Relaxed structures: TiSi2C3

In TiSi2C3, every Ti atom was replaced by Ta or W. Each began in the structure of TiSi2C3, and the atoms and the lattice relaxed within its symmetry.

TiSi2C3 (I-4m2), relaxed in LDA (VASP):
{"group": "I-4m2", "cell": {"a": 3.128, "c": 13.511}, "sites": [["C", "2a", 0, 0, 0], ["C", "4e", 0, 0, 0.3423], ["Si", "4f", 0, 0.5, 0.5804], ["Ti", "2c", 0, 0.5, 0.25]]}

TaSi2C3 (I-4m2), relaxed in PBEsol (Quantum ESPRESSO):
{"group": "I-4m2", "cell": {"a": 3.165, "c": 13.864}, "sites": [["C", "2a", 0, 0, 0], ["C", "4e", 0, 0, 0.3459], ["Si", "4f", 0, 0.5, 0.578], ["Ta", "2c", 0, 0.5, 0.25]]}

TaSi2C3 (I-4m2), relaxed in LDA (VASP):
{"group": "I-4m2", "cell": {"a": 3.15, "c": 13.827}, "sites": [["C", "2a", 0, 0, 0], ["C", "4e", 0, 0, 0.346], ["Si", "4f", 0, 0.5, 0.578], ["Ta", "2c", 0, 0.5, 0.25]]}

WSi2C3 (I-4m2), relaxed in PBEsol (Quantum ESPRESSO):
{"group": "I-4m2", "cell": {"a": 3.102, "c": 13.99}, "sites": [["C", "2a", 0, 0, 0], ["C", "4e", 0, 0, 0.3445], ["Si", "4f", 0, 0.5, 0.5779], ["W", "2c", 0, 0.5, 0.25]]}

WSi2C3 (I-4m2), relaxed in LDA (VASP):
{"group": "I-4m2", "cell": {"a": 3.088, "c": 13.957}, "sites": [["C", "2a", 0, 0, 0], ["C", "4e", 0, 0, 0.3446], ["Si", "4f", 0, 0.5, 0.5779], ["W", "2c", 0, 0.5, 0.25]]}

TaSi2C3 (I-4m2), held on the lattice of TiSi2C3, relaxed in PBEsol (Quantum ESPRESSO):
{"group": "I-4m2", "cell": {"a": 3.144, "c": 13.583}, "sites": [["C", "2a", 0, 0, 0], ["C", "4e", 0, 0, 0.3465], ["Si", "4f", 0, 0.5, 0.5779], ["Ta", "2c", 0, 0.5, 0.25]]}

TaSi2C3 (I-4m2), held on the lattice of TiSi2C3, relaxed in LDA (VASP):
{"group": "I-4m2", "cell": {"a": 3.128, "c": 13.51}, "sites": [["C", "2a", 0, 0, 0], ["C", "4e", 0, 0, 0.3467], ["Si", "4f", 0, 0.5, 0.5778], ["Ta", "2c", 0, 0.5, 0.25]]}
